Relaxed structures: FeS2

Films of FeS2 with (001) faces were cut to different thicknesses. Each has the bulk's composition, and bare surfaces. The in-plane lattice was held at the bulk's, and all atoms relaxed.

FeS2 (Pa-3), relaxed in LDA (Quantum ESPRESSO):
{"group": "Pa-3", "cell": {"a": 5.286}, "sites": [["Fe", "4a", 0, 0, 0], ["S", "8c", 0.1187, 0.6187, 0.8813]]}

The (001) surface of FeS2 (Pa-3), 5.3 Å film, relaxed in LDA (Quantum ESPRESSO) (doubtful):
12
Lattice="5.287 0 0 0 5.287 0 0 0 16.905" pbc="T T F"
S 4.597 1.952 6.551
S 3.333 4.595 6.551
Fe 5.244 0.041 7.257
Fe 2.687 2.685 7.257
S 2.002 0.651 7.673
S 0.642 3.294 7.673
S 4.645 0.651 9.232
S 3.285 3.294 9.232
Fe 2.6 0.041 9.648
Fe 0.043 2.685 9.648
S 1.954 1.952 10.354
S 0.69 4.595 10.354

The (001) surface of FeS2 (Pa-3), 7.9 Å film, relaxed in LDA (Quantum ESPRESSO) (doubtful):
18
Lattice="5.287 0 0 0 5.287 0 0 0 19.5544" pbc="T T F"
S 4.61 1.965 6.549
S 3.32 4.608 6.549
Fe 5.246 0.051 7.235
Fe 2.684 2.695 7.235
S 2.012 0.654 7.696
S 0.632 3.298 7.696
S 4.654 0.637 9.154
S 3.276 3.28 9.154
Fe 2.644 0 9.777
Fe 0 2.644 9.777
S 2.011 2.007 10.401
S 0.633 4.65 10.401
S 4.655 1.99 11.858
S 3.275 4.633 11.858
Fe 2.603 2.592 12.32
Fe 0.041 5.236 12.32
S 1.967 0.679 13.005
S 0.677 3.322 13.005

The (001) surface of FeS2 (Pa-3), 10.6 Å film, relaxed in LDA (Quantum ESPRESSO) (doubtful):
24
Lattice="5.287 0 0 0 5.287 0 0 0 22.2037" pbc="T T F"
S 4.611 1.96 6.554
S 3.32 4.604 6.554
Fe 5.245 0.049 7.237
Fe 2.686 2.692 7.237
S 2.01 0.65 7.699
S 0.634 3.294 7.699
S 4.658 0.627 9.159
S 3.272 3.27 9.159
Fe 0 2.637 9.775
Fe 2.643 5.281 9.775
S 2.015 2.008 10.415
S 0.629 4.651 10.415
S 4.658 2.008 11.789
S 3.272 4.651 11.789
Fe 2.644 2.637 12.429
Fe 0 5.281 12.429
S 2.015 0.627 13.045
S 0.629 3.27 13.045
S 4.653 0.65 14.505
S 3.277 3.294 14.505
Fe 2.601 0.049 14.967
Fe 0.042 2.692 14.967
S 1.968 1.96 15.65
S 0.676 4.604 15.65
